Relaxed structures: Fe2InGa3Se8

In Fe2InGa3Se8, the spins of the Fe atoms were started parallel, alternating in sign from one plane of Fe to the next, or absent. Indices refer to the conventional cell of the ordered crystal (C2). On the tetragonal axes of the simpler crystal in which Ga and In aren't told apart, (001) is of the type {110}. The atoms, the lattice and the sizes of the moments relaxed in each state.

Fe2InGa3Se8 (C2), spins ferromagnetic, relaxed in PBEsol (GPAW):
{"group": "C2", "cell": {"a": 7.794, "b": 11.156, "c": 7.799, "beta": 90.0}, "sites": [["Fe", "4c", 0.2493, 0.2501, 0.2542], ["Ga", "2a", 0, 0.0029, 0], ["Ga", "2b", 0, 0.0003, 0.5], ["Ga", "2b", 0, 0.4973, 0.5], ["In", "2a", 0, 0.4992, 0], ["Se", "4c", 0.0081, 0.8672, 0.249], ["Se", "4c", 0.0169, 0.3569, 0.7377], ["Se", "4c", 0.2395, 0.1435, 0.9876], ["Se", "4c", 0.2476, 0.6325, 0.4882]]}

Fe2InGa3Se8 (started in C2), spins alternating (001) planes, relaxed in PBEsol (GPAW):
14
Lattice="6.8095 -0.0161 0.0014 -2.363 6.3864 0.0014 0.0024 0.0034 7.7965" pbc="T T T"
Fe -2.358 6.379 0.037
Se 2.281 5.36 0.097
Se 3.291 2.415 1.856
Ga 5.623 3.182 1.951
Se -1.271 5.651 2.046
Ga 1.07 6.36 1.951
Se 2.426 5.568 3.805
Se 0 2.305 3.907
Fe 2.234 3.185 3.865
Ga 5.599 3.201 5.849
Se -1.429 5.642 5.752
In 1.053 6.374 5.849
Se 3.248 2.57 5.946
Se 0.063 2.396 7.789

Fe2InGa3Se8 (C2), no spin, relaxed in PBEsol (GPAW):
{"group": "C2", "cell": {"a": 7.695, "b": 11.184, "c": 7.703, "beta": 90.1}, "sites": [["Fe", "4c", 0.2459, 0.7502, 0.7434], ["Ga", "2a", 0, 0.005, 0], ["Ga", "2b", 0, 0.0006, 0.5], ["Ga", "2b", 0, 0.4953, 0.5], ["In", "2a", 0, 0.4987, 0], ["Se", "4c", 0.0019, 0.8643, 0.7515], ["Se", "4c", 0.0023, 0.3498, 0.7383], ["Se", "4c", 0.241, 0.1498, 0.0015], ["Se", "4c", 0.2469, 0.6362, 0.4997]]}
